Computed properties of Ru2GeTa (P4/mmm)

Ru2GeTa was built from Ru2GeSi (P4/mmm; itself made from CoSi by substitution) by replacing Si by Ta.

Structure relaxed by PBEsol in our DFT code. Relaxed separately: the machine-learned potential MACE-MPA-0.

Computing times, on virtual CPUs of a shared Intel Xeon (Granite Rapids) server
Method | k-points | One run
PBEsol (our DFT code) | 12×12×6 | 3.2 min on 1 CPU
r2SCAN (our DFT code) | 12×12×6 | 2.7 min on 1 CPU
MACE-MPA-0 | n/a | under 1 s on 1 CPU
One run is the wall time to compute the 4-atom cell from scratch, at fixed geometry with those k-points, plus any analysis of its bands, orbitals and charges, which differs between methods.

A machine-learned potential finds that this structure, once disturbed, distorts and gains at least 17 meV per atom. Relaxed with PBEsol (Quantum ESPRESSO) in place of PBEsol (our DFT code), this cell has proportions that differ by 10%, so its geometry is uncertain. The plasma energy is the unscreened one, from the bands' slopes on the Fermi surface, which was sampled on a fine grid of its own, and not on the k-mesh. It is not the plasmon's energy, which is shifted by transitions between bands. Among metals that have been measured, Drude fits to optical data mostly come within 10% of such values for simple and noble metals. They are up to about 40% lower for transition metals and their compounds, and lower still for strongly correlated ones. The mean over directions is a root mean square, and can be far from the value in any one direction: here the values in the basal plane and along c differ by a factor of up to 2.1. Spin-orbit coupling can matter with Ta: in tests on metals with 5d elements, it lowered the plasma energy by 5% typically and 17% at most. The spins were started parallel, and another order may lie lower.

data_Ru2GeTa
_symmetry_space_group_name_H-M 'P4/mmm'
_symmetry_Int_Tables_number 123
_cell_length_a 3.109
_cell_length_b 3.109
_cell_length_c 6.014
_cell_angle_alpha 90
_cell_angle_beta 90
_cell_angle_gamma 90
loop_
_atom_site_label
_atom_site_fract_x
_atom_site_fract_y
_atom_site_fract_z
Ta1 0.5 0.5 0
Ge1 0.5 0.5 0.5
Ru1 0 0 0.2614

Formation energy (eV/atom): PBEsol gives −0.295, MACE-MPA-0 gives −0.343
Volume per atom (Å³): PBEsol gives 14.53, MACE-MPA-0 gives 14.86
Drude plasma energy (mean over directions), in eV: PBEsol gives 4.27

It has no band gap in PBEsol, and the states at the Fermi level are mainly Ru d and Ta d. In Quantum ESPRESSO, PBEsol gives a Drude plasma energy (mean over directions) of 5.67 eV.

At 0 K, PBEsol finds it unstable against strain, though r2SCAN in our DFT code finds no imaginary vibration at the zone centre.